Relaxed structures from a DFT study of interstitial Fe in C (Fd-3m)

They can include metastable forms, forms that only their symmetry keeps from distorting, and reference structures, such as a clean host or a free molecule. Many lattices were held, and may come from another functional.

A supercell with the defect (64 C and 1 Fe atoms, charge -1, net moment 1 μB), relaxed in r2SCAN:
65
Lattice="0 0 7.1222 0 -7.1222 0 7.1222 0 0" pbc="T T T"
C 5.77 -1.357 0.392
C 2.227 -1.317 0.443
C 4.001 -6.653 0.459
C 2.278 -4.857 0.485
C 0.452 -3.07 0.478
C 3.993 -3.093 0.452
C 0.607 -6.552 0.63
C 5.703 -4.787 0.555
C 3.111 -2.207 1.331
C 6.677 -2.206 1.329
C 4.91 -0.435 1.305
C 3.121 -5.776 1.368
C 6.701 -5.751 1.43
C 1.342 -3.983 1.359
C 4.876 -3.95 1.392
C 1.354 -0.437 1.356
C 2.241 -6.674 2.244
C 5.793 -6.684 2.22
C 3.993 -4.89 2.248
C 2.228 -3.104 2.238
C 5.784 -3.103 2.239
C 0.441 -1.34 2.209
C 4.01 -1.329 2.21
C 0.452 -4.864 2.272
C 1.35 -5.788 3.127
C 4.87 -5.796 3.1
C 3.111 -4.01 3.135
C 6.677 -4.013 3.136
C 1.327 -2.227 3.114
C 4.892 -2.247 3.095
C 6.682 -0.483 3.076
C 3.106 -0.444 3.103
C 5.765 -1.393 3.948
C 0.471 -6.717 3.95
C 3.966 -6.693 3.98
C 2.227 -4.899 4.025
C 5.77 -4.95 3.985
C 0.441 -3.133 4.002
C 4.01 -3.132 4.012
C 2.225 -1.341 4
C 6.565 -6.014 4.704
C 4.771 -0.54 4.801
C 3.118 -5.789 4.907
C 1.354 -3.986 4.905
C 4.91 -4.037 4.906
C 6.682 -2.265 4.859
C 3.106 -2.239 4.898
C 1.341 -0.453 4.888
C 5.805 -7.02 5.444
C 0.471 -1.391 5.747
C 2.231 -6.664 5.8
C 4.001 -4.882 5.811
C 2.241 -3.098 5.79
C 5.793 -3.122 5.78
C 3.966 -1.361 5.771
C 0.607 -4.712 5.912
C 6.565 -0.637 6.449
Fe 6.582 -5.951 6.513
C 1.446 -5.73 6.734
C 3.121 -3.974 6.688
C 6.701 -3.912 6.713
C 1.35 -2.215 6.676
C 4.87 -2.242 6.667
C 3.118 -0.435 6.675
C 4.802 -5.656 6.808

A supercell with the defect (64 C and 1 Fe atoms, charge -1, net moment 1 μB), relaxed in r2SCAN:
65
Lattice="0 0 7.1222 0 -7.1222 0 7.1222 0 0" pbc="T T T"
C 3.998 -3.099 0.439
C 5.768 -1.369 0.386
C 2.224 -1.329 0.43
C 3.988 -6.667 0.455
C 2.311 -4.853 0.489
C 5.686 -4.809 0.533
C 0.452 -3.09 0.463
C 0.635 -6.538 0.584
C 3.109 -2.215 1.323
C 6.674 -2.221 1.317
C 1.349 -0.442 1.332
C 4.904 -0.447 1.299
C 3.123 -5.783 1.373
C 6.704 -5.773 1.411
C 1.348 -3.99 1.351
C 4.872 -3.957 1.384
C 2.232 -6.684 2.233
C 5.798 -6.7 2.207
C 3.998 -4.903 2.243
C 2.228 -3.112 2.23
C 5.783 -3.115 2.227
C 0.44 -1.352 2.193
C 4.007 -1.341 2.201
C 0.452 -4.879 2.252
C 1.343 -5.799 3.118
C 4.874 -5.806 3.093
C 3.109 -4.019 3.127
C 6.674 -4.025 3.121
C 4.888 -2.259 3.083
C 1.324 -2.235 3.106
C 3.098 -0.452 3.096
C 6.681 -0.496 3.066
C 0.465 -6.724 3.944
C 5.763 -1.408 3.933
C 3.964 -6.705 3.967
C 5.768 -4.956 3.973
C 2.224 -4.912 4.012
C 0.44 -3.149 3.99
C 4.007 -3.141 4.001
C 2.219 -1.347 3.995
C 6.553 -6.018 4.7
C 6.681 -2.276 4.846
C 4.768 -0.557 4.784
C 3.113 -5.796 4.897
C 1.349 -4.01 4.899
C 4.904 -4.043 4.895
C 3.098 -2.246 4.89
C 1.333 -0.454 4.888
C 5.801 -7.043 5.421
C 0.465 -1.397 5.74
C 2.234 -6.667 5.797
C 3.988 -4.887 5.797
C 2.232 -3.109 5.78
C 5.798 -3.134 5.764
C 3.964 -1.374 5.759
C 0.635 -4.758 5.926
C 6.553 -0.641 6.446
Fe 6.512 -5.958 6.506
C 3.123 -3.969 6.681
C 6.704 -3.931 6.691
C 1.343 -2.224 6.665
C 4.874 -2.249 6.658
C 3.113 -0.444 6.668
C 1.475 -5.702 6.762
C 4.749 -5.656 6.807

A supercell with the defect (216 C and 1 Fe atoms, charge -1, net moment 1 μB), relaxed in r2SCAN:
217
Lattice="0 0 10.6834 0 -10.6834 0 10.6834 0 0" pbc="T T T"
C 2.233 -4.884 0.447
C 5.783 -4.887 0.445
C 9.349 -4.892 0.446
C 0.447 -3.116 0.433
C 4.005 -3.11 0.442
C 7.552 -3.131 0.431
C 9.321 -1.368 0.386
C 2.226 -1.33 0.437
C 5.784 -1.335 0.439
C 4.017 -10.233 0.454
C 7.54 -10.223 0.46
C 2.335 -8.4 0.503
C 5.782 -8.449 0.454
C 4.029 -6.652 0.452
C 7.554 -6.652 0.457
C 0.459 -6.632 0.489
C 0.64 -10.076 0.596
C 9.259 -8.35 0.553
C 4.905 -7.556 1.347
C 3.125 -5.772 1.342
C 6.67 -5.771 1.34
C 1.337 -3.997 1.334
C 4.895 -3.998 1.333
C 8.454 -4.004 1.328
C 3.115 -2.22 1.33
C 6.676 -2.225 1.324
C 10.234 -2.22 1.306
C 1.358 -0.432 1.344
C 4.898 -0.443 1.337
C 8.466 -0.437 1.306
C 3.161 -9.33 1.372
C 6.655 -9.345 1.36
C 10.274 -9.311 1.426
C 1.364 -7.535 1.368
C 8.435 -7.499 1.403
C 10.243 -5.759 1.361
C 5.778 -10.234 2.238
C 9.362 -10.238 2.227
C 2.238 -6.657 2.246
C 5.789 -6.669 2.233
C 0.448 -4.88 2.235
C 4.009 -4.887 2.228
C 7.566 -4.888 2.228
C 2.226 -3.11 2.22
C 5.786 -3.112 2.22
C 9.348 -3.112 2.21
C 0.444 -1.33 2.208
C 4.007 -1.332 2.223
C 7.573 -1.332 2.208
C 2.254 -10.234 2.251
C 4.029 -8.451 2.251
C 0.459 -8.414 2.271
C 7.554 -8.446 2.25
C 9.345 -6.639 2.264
C 1.348 -9.34 3.134
C 4.901 -9.345 3.133
C 8.457 -9.347 3.117
C 3.125 -7.56 3.131
C 6.67 -7.563 3.132
C 10.243 -7.542 3.144
C 1.34 -5.774 3.129
C 4.897 -5.782 3.12
C 8.456 -5.77 3.133
C 3.116 -4.001 3.115
C 6.674 -4.004 3.111
C 10.238 -4.001 3.112
C 1.333 -2.224 3.104
C 4.895 -2.225 3.109
C 8.457 -2.227 3.1
C 10.24 -0.451 3.11
C 3.128 -0.442 3.125
C 6.677 -0.446 3.107
C 0.449 -10.242 4.004
C 4.009 -10.239 4.012
C 7.564 -10.243 3.997
C 2.233 -8.455 4.019
C 5.783 -8.458 4.015
C 9.349 -8.457 4.011
C 0.448 -6.667 4.023
C 4.009 -6.674 4.016
C 7.566 -6.675 4.014
C 2.228 -4.892 4.011
C 5.786 -4.897 4.006
C 9.346 -4.895 4.008
C 0.445 -3.121 3.993
C 4.005 -3.116 4.002
C 7.564 -3.121 3.993
C 2.227 -1.337 3.998
C 5.783 -1.339 3.995
C 9.347 -1.346 3.99
C 3.12 -9.351 4.9
C 6.667 -9.353 4.888
C 10.237 -9.357 4.892
C 1.337 -7.569 4.905
C 4.895 -7.569 4.905
C 8.454 -7.574 4.898
C 3.116 -5.788 4.902
C 6.674 -5.792 4.899
C 10.238 -5.791 4.902
C 1.334 -4.01 4.893
C 4.893 -4.01 4.893
C 8.454 -4.02 4.883
C 3.112 -2.229 4.89
C 6.669 -2.234 4.88
C 10.236 -2.247 4.872
C 1.337 -0.454 4.886
C 8.451 -0.459 4.877
C 4.889 -0.449 4.888
C 9.339 -10.261 5.762
C 2.231 -10.244 5.778
C 5.769 -10.248 5.77
C 0.447 -8.47 5.787
C 4.005 -8.46 5.792
C 7.552 -8.471 5.772
C 2.226 -6.682 5.793
C 5.786 -6.683 5.791
C 9.348 -6.692 5.791
C 0.445 -4.909 5.782
C 4.005 -4.901 5.787
C 7.564 -4.909 5.782
C 2.225 -3.122 5.781
C 5.781 -3.125 5.778
C 9.341 -3.148 5.755
C 0.442 -1.366 5.753
C 7.553 -1.354 5.76
C 4.001 -1.341 5.779
C 8.423 -9.371 6.642
C 8.442 -2.278 6.624
C 6.64 -0.459 6.643
C 10.238 -0.5 6.618
C 1.344 -9.363 6.665
C 4.892 -9.353 6.676
C 3.115 -7.572 6.683
C 6.676 -7.578 6.677
C 10.234 -7.596 6.683
C 1.333 -5.798 6.679
C 4.895 -5.794 6.678
C 8.457 -5.803 6.676
C 3.112 -4.013 6.673
C 6.669 -4.023 6.668
C 10.236 -4.031 6.656
C 1.333 -2.239 6.664
C 4.885 -2.236 6.667
C 3.115 -0.45 6.672
C 0.463 -10.288 7.5
C 7.51 -10.269 7.519
C 9.321 -8.517 7.535
C 0.442 -3.15 7.537
C 7.553 -3.142 7.549
C 9.316 -1.421 7.482
C 4.003 -10.241 7.567
C 2.226 -8.465 7.572
C 5.784 -8.463 7.568
C 0.444 -6.694 7.573
C 4.007 -6.68 7.57
C 7.573 -6.695 7.57
C 2.227 -4.904 7.566
C 5.783 -4.907 7.564
C 9.347 -4.913 7.557
C 4.001 -3.124 7.561
C 5.765 -1.351 7.552
C 2.228 -1.34 7.563
C 10.107 -9.587 8.254
C 8.316 -0.568 8.334
C 1.337 -4.017 8.448
C 8.451 -4.026 8.444
C 6.64 -2.259 8.443
C 10.238 -2.285 8.402
C 6.667 -9.358 8.455
C 3.12 -9.345 8.463
C 1.358 -7.558 8.471
C 4.898 -7.566 8.459
C 8.466 -7.597 8.465
C 3.128 -5.777 8.461
C 6.677 -5.796 8.457
C 10.24 -5.793 8.451
C 4.889 -4.015 8.454
C 3.115 -2.231 8.452
C 1.335 -0.452 8.451
C 4.889 -0.45 8.453
C 9.35 -10.609 8.978
C 5.781 -10.242 9.345
C 9.362 -6.676 9.348
C 0.449 -4.899 9.344
C 4.009 -4.891 9.347
C 7.564 -4.906 9.343
C 2.231 -3.124 9.342
C 5.769 -3.132 9.338
C 9.339 -3.141 9.326
C 0.463 -1.403 9.298
C 7.51 -1.383 9.317
C 4.003 -1.336 9.345
C 2.238 -10.218 9.369
C 4.017 -8.449 9.353
C 7.54 -8.443 9.363
C 2.254 -6.652 9.352
C 5.778 -6.665 9.352
C 0.64 -8.307 9.51
C 10.107 -0.649 9.999
Fe 10.066 -9.523 10.063
C 4.899 -9.345 10.242
C 6.655 -7.543 10.241
C 1.348 -5.769 10.246
C 4.901 -5.77 10.241
C 8.457 -5.785 10.239
C 3.12 -4.002 10.235
C 6.667 -4.015 10.233
C 10.237 -4.011 10.229
C 8.423 -2.261 10.215
C 1.344 -2.238 10.223
C 4.892 -2.227 10.234
C 3.12 -0.44 10.241
C 6.667 -0.448 10.228
C 1.487 -9.249 10.337
C 3.161 -7.531 10.256
C 10.274 -7.477 10.275
C 8.31 -9.209 10.378

A supercell with the defect (64 C and 1 Fe atoms, charge -1, net moment 1 μB), relaxed in HSE06:
65
Lattice="0 0 7.0868 0 -7.0868 0 7.0868 0 0" pbc="T T T"
C 3.977 -3.084 0.437
C 5.737 -1.362 0.385
C 2.211 -1.323 0.428
C 3.965 -6.635 0.454
C 2.299 -4.827 0.488
C 5.659 -4.782 0.533
C 0.449 -3.075 0.461
C 0.627 -6.506 0.576
C 1.34 -3.97 1.345
C 3.091 -2.204 1.317
C 6.639 -2.209 1.311
C 1.341 -0.442 1.327
C 4.879 -0.445 1.293
C 3.106 -5.755 1.365
C 6.667 -5.739 1.402
C 4.843 -3.935 1.38
C 2.218 -6.651 2.22
C 5.767 -6.665 2.197
C 0.449 -4.854 2.24
C 3.977 -4.878 2.231
C 2.217 -3.095 2.22
C 5.754 -3.098 2.217
C 0.437 -1.344 2.182
C 3.986 -1.333 2.19
C 1.335 -5.769 3.101
C 4.848 -5.777 3.077
C 3.091 -3.998 3.111
C 6.639 -4.004 3.106
C 1.315 -2.223 3.091
C 4.861 -2.247 3.068
C 6.646 -0.491 3.052
C 3.08 -0.45 3.079
C 0.464 -6.691 3.923
C 3.942 -6.669 3.947
C 5.732 -1.399 3.916
C 2.211 -4.887 3.992
C 5.737 -4.93 3.952
C 0.437 -3.133 3.97
C 3.986 -3.125 3.982
C 2.207 -1.34 3.975
C 6.519 -5.988 4.675
C 6.646 -2.263 4.824
C 4.738 -0.557 4.758
C 3.096 -5.767 4.873
C 1.341 -3.988 4.873
C 4.879 -4.022 4.87
C 3.08 -2.236 4.865
C 1.325 -0.45 4.865
C 5.772 -7.01 5.392
C 5.767 -3.118 5.737
C 0.464 -1.392 5.711
C 3.942 -1.368 5.732
C 2.221 -6.633 5.768
C 3.965 -4.861 5.767
C 2.218 -3.095 5.751
C 0.627 -4.739 5.895
C 6.519 -0.64 6.414
Fe 6.477 -5.93 6.472
C 3.106 -3.95 6.646
C 1.335 -2.214 6.632
C 4.848 -2.238 6.625
C 3.096 -0.442 6.635
C 1.47 -5.673 6.729
C 6.667 -3.913 6.663
C 4.727 -5.629 6.773

A supercell with the defect (64 C and 1 Fe atoms, charge -1, net moment 1 μB), relaxed in PBEsol:
65
Lattice="0 0 7.1099 0 -7.1099 0 7.1099 0 0" pbc="T T T"
C 3.989 -3.094 0.438
C 5.758 -1.365 0.392
C 2.219 -1.332 0.429
C 3.977 -6.66 0.454
C 2.303 -4.846 0.486
C 5.666 -4.801 0.532
C 0.45 -3.088 0.46
C 0.636 -6.536 0.586
C 1.342 -3.986 1.346
C 3.101 -2.213 1.321
C 6.66 -2.219 1.317
C 1.347 -0.45 1.333
C 4.893 -0.448 1.299
C 3.114 -5.776 1.369
C 6.687 -5.769 1.407
C 4.858 -3.949 1.383
C 2.226 -6.674 2.228
C 5.784 -6.689 2.206
C 0.45 -4.872 2.244
C 3.989 -4.895 2.238
C 2.223 -3.108 2.225
C 5.773 -3.109 2.223
C 0.438 -1.352 2.192
C 3.999 -1.339 2.198
C 1.339 -5.789 3.11
C 4.865 -5.796 3.089
C 3.101 -4.012 3.119
C 6.66 -4.016 3.113
C 4.877 -2.253 3.079
C 1.32 -2.231 3.101
C 3.091 -0.452 3.091
C 6.666 -0.493 3.065
C 0.464 -6.711 3.939
C 5.753 -1.401 3.931
C 3.957 -6.691 3.961
C 2.219 -4.903 4.001
C 5.758 -4.941 3.967
C 0.438 -3.14 3.98
C 3.999 -3.134 3.993
C 2.214 -1.345 3.987
C 6.546 -5.995 4.7
C 6.666 -2.267 4.839
C 4.758 -0.554 4.778
C 3.106 -5.786 4.886
C 1.347 -4 4.882
C 4.893 -4.033 4.885
C 3.091 -2.242 4.88
C 1.33 -0.452 4.88
C 5.788 -7.019 5.423
C 0.464 -1.393 5.731
C 2.229 -6.658 5.785
C 3.977 -4.879 5.782
C 2.226 -3.104 5.768
C 5.784 -3.126 5.753
C 3.957 -1.372 5.751
C 0.636 -4.746 5.906
C 6.546 -0.633 6.447
Fe 6.507 -5.932 6.51
C 4.865 -2.243 6.647
C 1.472 -5.698 6.744
C 3.114 -3.963 6.666
C 6.687 -3.926 6.673
C 1.339 -2.223 6.653
C 3.106 -0.447 6.657
C 4.736 -5.65 6.792
